Relaxed structures: Sr2FeMoO6

The Fe and Mo atoms of Sr2FeMoO6 were arranged in different patterns on the sites that they share. All patterns used one cell of 20 atoms with 4 of these sites, and the atoms and the lattice relaxed.

Sr2FeMoO6 (I4/mmm), spin-polarized, relaxed in r2SCAN (VASP):
{"group": "I4/mmm", "cell": {"a": 5.59, "c": 7.89}, "sites": [["Fe", "2a", 0, 0, 0], ["Mo", "2b", 0, 0, 0.5], ["O", "4e", 0, 0, 0.2548], ["O", "8h", 0.245, 0.245, 0.5], ["Sr", "4d", 0, 0.5, 0.25]]}

Sr2FeMoO6 (I4/mmm), spin-polarized, relaxed in PBEsol (GPAW):
{"group": "I4/mmm", "cell": {"a": 5.569, "c": 7.861}, "sites": [["Fe", "2a", 0, 0, 0], ["Mo", "2b", 0, 0, 0.5], ["O", "4e", 0, 0, 0.2554], ["O", "8h", 0.2444, 0.2444, 0.5], ["Sr", "4d", 0, 0.5, 0.25]]}

Sr2FeMoO6 (P4/mmm), P4/mmm order with 67% unlike pairs, spin-polarized, relaxed in r2SCAN (VASP) (doubtful):
{"group": "P4/mmm", "cell": {"a": 5.602, "c": 3.945}, "sites": [["Fe", "1a", 0, 0, 0], ["Mo", "1c", 0.5, 0.5, 0], ["O", "1b", 0, 0, 0.5], ["O", "1d", 0.5, 0.5, 0.5], ["O", "4j", 0.2573, 0.2573, 0], ["Sr", "2e", 0, 0.5, 0.5]]}

Sr2FeMoO6 (P4/mmm), P4/mmm order with 67% unlike pairs, spin-polarized, relaxed in PBEsol (GPAW):
{"group": "P4/mmm", "cell": {"a": 5.558, "c": 3.902}, "sites": [["Fe", "1a", 0, 0, 0], ["Mo", "1c", 0.5, 0.5, 0], ["O", "1b", 0, 0, 0.5], ["O", "1d", 0.5, 0.5, 0.5], ["O", "4j", 0.2561, 0.2561, 0], ["Sr", "2e", 0, 0.5, 0.5]]}

Sr2FeMoO6 (P4/mmm), P4/mmm order with 33% unlike pairs, spin-polarized, relaxed in r2SCAN (VASP):
{"group": "P4/mmm", "cell": {"a": 3.93, "c": 7.975}, "sites": [["Fe", "1a", 0, 0, 0], ["Mo", "1b", 0, 0, 0.5], ["O", "2e", 0, 0.5, 0.5], ["O", "2f", 0, 0.5, 0], ["O", "2g", 0, 0, 0.2611], ["Sr", "2h", 0.5, 0.5, 0.2238]]}

Sr2FeMoO6 (P4/mmm), P4/mmm order with 33% unlike pairs, spin-polarized, relaxed in PBEsol (GPAW) (doubtful):
{"group": "P4/mmm", "cell": {"a": 3.89, "c": 7.886}, "sites": [["Fe", "1a", 0, 0, 0], ["Mo", "1b", 0, 0, 0.5], ["O", "2e", 0, 0.5, 0.5], ["O", "2f", 0, 0.5, 0], ["O", "2g", 0, 0, 0.2586], ["Sr", "2h", 0.5, 0.5, 0.2241]]}
